La5ScAs6 (C2/m)

This crystal was built from La5YSb6 (C2/m) by replacing Y by Sc, then replacing Sb by As.

We optimised the atoms and lattice with plane-wave r2SCAN in VASP, keeping the symmetry. We then ran the hybrid HSE06 (VASP) on the result. For comparison we relaxed it with PBEsol (VASP) and the machine-learned potential PET-OMAD-S.

Computing times, on virtual CPUs of a shared Intel Xeon server
Method | k-points | One run
r2SCAN (VASP) | 6×6×5 | 24 min on 16 CPUs
PBEsol (VASP) | 6×6×5 | 2.9 min on 12 CPUs
mBEEF (VASP) | 6×6×5 | 9.9 min on 6 CPUs
HSE06 (VASP) | 6×6×6 | 1.9 h on 16 CPUs
PET-OMAD-S | n/a | under 1 s on 1 CPU
One run is the wall time to compute the 12-atom cell from scratch, at fixed geometry with those k-points, plus any analysis of its bands, orbitals and charges, which differs between methods. HSE06 (VASP) takes its exact exchange from every second k-point along each axis.

HSE06 tends to make a metal's bands too wide and its moments too large, so a GGA is often nearer to measurement. The density of states is a broadened average over interpolated bands, and can be 20% or more from the value at the Fermi level itself.

data_La5ScAs6
_symmetry_space_group_name_H-M 'C2/m'
_symmetry_Int_Tables_number 12
_cell_length_a 7.462
_cell_length_b 12.922
_cell_length_c 7.46
_cell_angle_alpha 90
_cell_angle_beta 109.54
_cell_angle_gamma 90
loop_
_atom_site_label
_atom_site_fract_x
_atom_site_fract_y
_atom_site_fract_z
Sc1 0 0.5 0.5
As1 0.7379 0 0.2578
As2 0.2604 0.1596 0.2593
La1 0 0 0
La2 0 0.3317 0
La3 0 0.166 0.5

At 0 K, PET-OMAD-S finds no imaginary vibration at the zone centre.

Property | Method and value
Formation energy (eV/atom) | r2SCAN gives −1.767, PBEsol gives −1.472, PET-OMAD-S gives −1.362
Volume per atom (Å³) | r2SCAN gives 28.25, PBEsol gives 27.09, PET-OMAD-S gives 27.45
Bulk modulus (GPa) | PET-OMAD-S gives 62
Density of states within 0.4 eV of E_F (states/eV per atom) | r2SCAN gives 0.10, HSE06 gives 0.06, PBEsol gives 0.19

It has no band gap in r2SCAN, and the states at the Fermi level are mainly As p and La d. It has none in HSE06 either. r2SCAN in the program GPAW has no result, as it didn't converge within the allowed steps.